Crystal record: Na2SnZrSeS3 (Pm)

Na2SnZrSeS3 was modelled from Na2SnZrSe4 (P2/m) by replacing 75% of the Se by S in an ordered pattern.

r2SCAN: meta-GGA DFT (our DFT code), gave the structure
HSE06: hybrid DFT (our DFT code), relaxed for itself
PBEsol: plane-wave DFT (our DFT code), relaxed for itself
SevenNet-l3i5: machine-learned potential, relaxed for itself

Computing times, on virtual CPUs of a shared AMD EPYC server
Method | k-points | One run
r2SCAN (our DFT code) | 4×6×4 | 69 s on 1 CPU
PBEsol (our DFT code) | 4×6×4 | 38 s on 1 CPU
rSCAN (GPAW) | 4×6×4 | not given
HSE06 (our DFT code) | 3×4×3 | 77 s on 1 CPU
SevenNet-l3i5 | n/a | under 1 s on 1 CPU
One run is the wall time to compute the 8-atom cell from scratch, at fixed geometry with those k-points, plus any analysis of its bands, orbitals and charges, which differs between methods. Semilocal runs correct the energies, forces and stresses of HSE06 (our DFT code) for a coarse k-mesh, and a single run's time leaves them out.

The formation energy's elemental references include the S8 molecule. The HSE06 k-mesh is coarse, which can put its gap about 0.1 eV off.

data_Na2SnZrSeS3
_symmetry_space_group_name_H-M 'Pm'
_symmetry_Int_Tables_number 6
_cell_length_a 6.958
_cell_length_b 3.919
_cell_length_c 7.063
_cell_angle_alpha 90
_cell_angle_beta 109.05
_cell_angle_gamma 90
loop_
_atom_site_label
_atom_site_fract_x
_atom_site_fract_y
_atom_site_fract_z
Na1 0.9992 0 0.9916
Na2 0.013 0.5 0.5082
S1 0.2799 0 0.7801
Se1 0.7319 0 0.2335
S2 0.2732 0.5 0.2222
S3 0.7147 0.5 0.7665
Zr1 0.49 0.5 0.997
Sn1 0.498 0 0.5009

Zr has 4 S at 2.52 to 2.62 and 2 Se at 2.76 Å; Sn has 5 S at 2.79 to 2.86 and 1 Se at 2.87 Å.

At 0 K, r2SCAN finds no imaginary vibration at the zone centre. Its r2SCAN energy of mixing from Na2SnZrSe4 and Na2SnZrS4 in the P2/m structure is +5 meV/atom.

Property | r2SCAN | HSE06 | PBEsol | SevenNet-l3i5
Band gap (eV) | 0.00 | 0.33 | 0.00 | n/a
Formation energy (eV/atom) | −1.342 | −1.255 | −1.182 | −1.125
Volume per atom (Å³) | 22.76 | 22.88 | 22.14 | 23.80
Bulk modulus (GPa) | n/a | n/a | 43 | 31
Harmonic-mean electron mass (m_e) | n/a | 0.600 | n/a | n/a
Harmonic-mean hole mass (m_e) | n/a | 0.32 | n/a | n/a

It has no band gap in r2SCAN.